Relaxed structures: Ge

Shear strain was applied to pure Ge between [11-20] and [0001]. The strain is the decrease of the right angle between them, in hundredths of a radian. Only the atoms relaxed in the strained cells.

Ge (P63/mmc), +1.2% shear strain between [11-20] and [0001], relaxed in PBE (GPAW):
{"group": "C2/c", "cell": {"a": 4.064, "b": 7.04, "c": 6.699, "beta": 90.69}, "sites": [["Ge", "8f", 0.0007, 0.3333, 0.0628]]}

Ge (P63/mmc), +2.4% shear strain between [11-20] and [0001], relaxed in PBE (GPAW):
{"group": "C2/c", "cell": {"a": 4.065, "b": 7.04, "c": 6.699, "beta": 91.38}, "sites": [["Ge", "8f", 0.0015, 0.3333, 0.0628]]}

Ge (P63/mmc), +3.6% shear strain between [11-20] and [0001], relaxed in PBE (GPAW):
{"group": "C2/c", "cell": {"a": 4.065, "b": 7.04, "c": 6.7, "beta": 92.06}, "sites": [["Ge", "8f", 0.0022, 0.3334, 0.0628]]}
